Relaxed structures: RbI

In RbI, one I atom in 16 was replaced by S, Se or Te. All runs used one cell of 32 atoms, in which the atoms and the lattice relaxed.

S substituting for I in RbI (Pm-3m), 1 in 16, spin-polarized, relaxed in PBE (GPAW):
{"group": "Fm-3m", "cell": {"a": 17.853}, "sites": [["I", "4b", 0, 0, 0.5], ["I", "8c", 0.25, 0.25, 0.25], ["I", "24d", 0, 0.25, 0.25], ["I", "24e", 0, 0, 0.2481], ["Rb", "32f", 0.1217, 0.1217, 0.1217], ["Rb", "32f", 0.1264, 0.1264, 0.3736], ["S", "4a", 0, 0, 0]]}

Se substituting for I in RbI (Pm-3m), 1 in 16, spin-polarized, relaxed in PBE (GPAW):
{"group": "Fm-3m", "cell": {"a": 17.88}, "sites": [["I", "4b", 0, 0, 0.5], ["I", "8c", 0.25, 0.25, 0.25], ["I", "24d", 0, 0.25, 0.25], ["I", "24e", 0, 0, 0.2486], ["Rb", "32f", 0.1228, 0.1228, 0.1228], ["Rb", "32f", 0.126, 0.126, 0.374], ["Se", "4a", 0, 0, 0]]}

Te substituting for I in RbI (Pm-3m), 1 in 16, spin-polarized, relaxed in PBE (GPAW):
{"group": "Fm-3m", "cell": {"a": 17.94}, "sites": [["I", "4b", 0, 0, 0.5], ["I", "8c", 0.25, 0.25, 0.25], ["I", "24d", 0, 0.25, 0.25], ["I", "24e", 0, 0, 0.2499], ["Rb", "32f", 0.125, 0.125, 0.125], ["Rb", "32f", 0.1253, 0.1253, 0.3747], ["Te", "4a", 0, 0, 0]]}
